Crystal record: Li2MnF4 (Cmmm)

The starting structure is Materials Project mp-777846.

PBEsol: plane-wave DFT (VASP), gave the structure
PBE+U: plane-wave DFT (GPAW; U = 3.9 eV on Mn 3d), at the PBEsol geometry
MACE-MPA-0: machine-learned potential, relaxed for itself

Computing times, on virtual CPUs of a shared server
Method | k-points | One run
PBEsol (VASP) | 6×6×9 | not given
PBE+U (GPAW) | 6×6×9 | 3.8 min on 2 CPUs
MACE-MPA-0 | n/a | under 1 s on 1 CPU
One run is the wall time to compute the 7-atom cell from scratch, at fixed geometry with those k-points, plus any analysis of its bands, orbitals and charges, which differs between methods.

The formation energy's elemental references include antiferromagnetic fcc Mn. The spins were started parallel, and another order may lie lower.

data_Li2MnF4
_symmetry_space_group_name_H-M 'Cmmm'
_symmetry_Int_Tables_number 65
_cell_length_a 5.738
_cell_length_b 8.6
_cell_length_c 3.173
_cell_angle_alpha 90
_cell_angle_beta 90
_cell_angle_gamma 90
loop_
_atom_site_label
_atom_site_fract_x
_atom_site_fract_y
_atom_site_fract_z
Li1 0 0.1561 0
F1 0 0.2641 0.5
F2 0.2421 0 0
Mn1 0 0.5 0.5

Li has 4 F at 1.84 to 1.93 Å; Mn has 6 F at 2.03 to 2.17 Å.

Property | PBEsol | PBE+U | MACE-MPA-0
Band gap (eV) | 1.91 | 3.81 | n/a
Formation energy (eV/atom) | −2.639 | n/a | n/a
Spin moment per atom (μB) | 0.71 | 0.71 | n/a
Volume per atom (Å³) | 11.18 | n/a | 12.20
Bulk modulus (GPa) | 68 | n/a | 67
Shear modulus (GPa) | 22 | n/a | 27
Highest TO phonon at Γ (cm⁻¹) | 511 | n/a | 488

In PBEsol the valence edge is mainly Mn d and F p; the conduction edge is mainly Mn d.

At 0 K, PBEsol finds no imaginary vibration at the zone centre.